Relaxed structures: PbZnO2

A uniaxial stress strained PbZnO2 along [110]. Positive strain is tensile. The atoms and the rest of the lattice relaxed, so that the only stress is the imposed one.

PbZnO2 (P4mm), -1.2% uniaxial strain along [110], relaxed in rev-vdW-DF2 (VASP):
{"group": "Cmm2", "cell": {"a": 5.602, "b": 5.678, "c": 4.117}, "sites": [["O", "4c", 0.25, 0.25, 0.9443], ["Pb", "2b", 0, 0.5, 0.2539], ["Zn", "2a", 0, 0, 0.8576]]}

PbZnO2 (P4mm), +1.2% uniaxial strain along [110], relaxed in rev-vdW-DF2 (VASP):
{"group": "Cmm2", "cell": {"a": 5.662, "b": 5.738, "c": 4.033}, "sites": [["O", "4c", 0.25, 0.25, 0.0585], ["Pb", "2b", 0, 0.5, 0.7441], ["Zn", "2a", 0, 0, 0.1389]]}

PbZnO2 (P4mm), +2.4% uniaxial strain along [110], relaxed in rev-vdW-DF2 (VASP):
{"group": "Cmm2", "cell": {"a": 5.654, "b": 5.806, "c": 3.994}, "sites": [["O", "4c", 0.25, 0.25, 0.0598], ["Pb", "2b", 0, 0.5, 0.7432], ["Zn", "2a", 0, 0, 0.1372]]}

PbZnO2 (P4mm), +2.4% uniaxial strain along [110], other dimensions held, relaxed in rev-vdW-DF2 (VASP):
{"group": "Cmm2", "cell": {"a": 5.67, "b": 5.806, "c": 4.073}, "sites": [["O", "4c", 0.25, 0.25, 0.0576], ["Pb", "2b", 0, 0.5, 0.7497], ["Zn", "2a", 0, 0, 0.135]]}
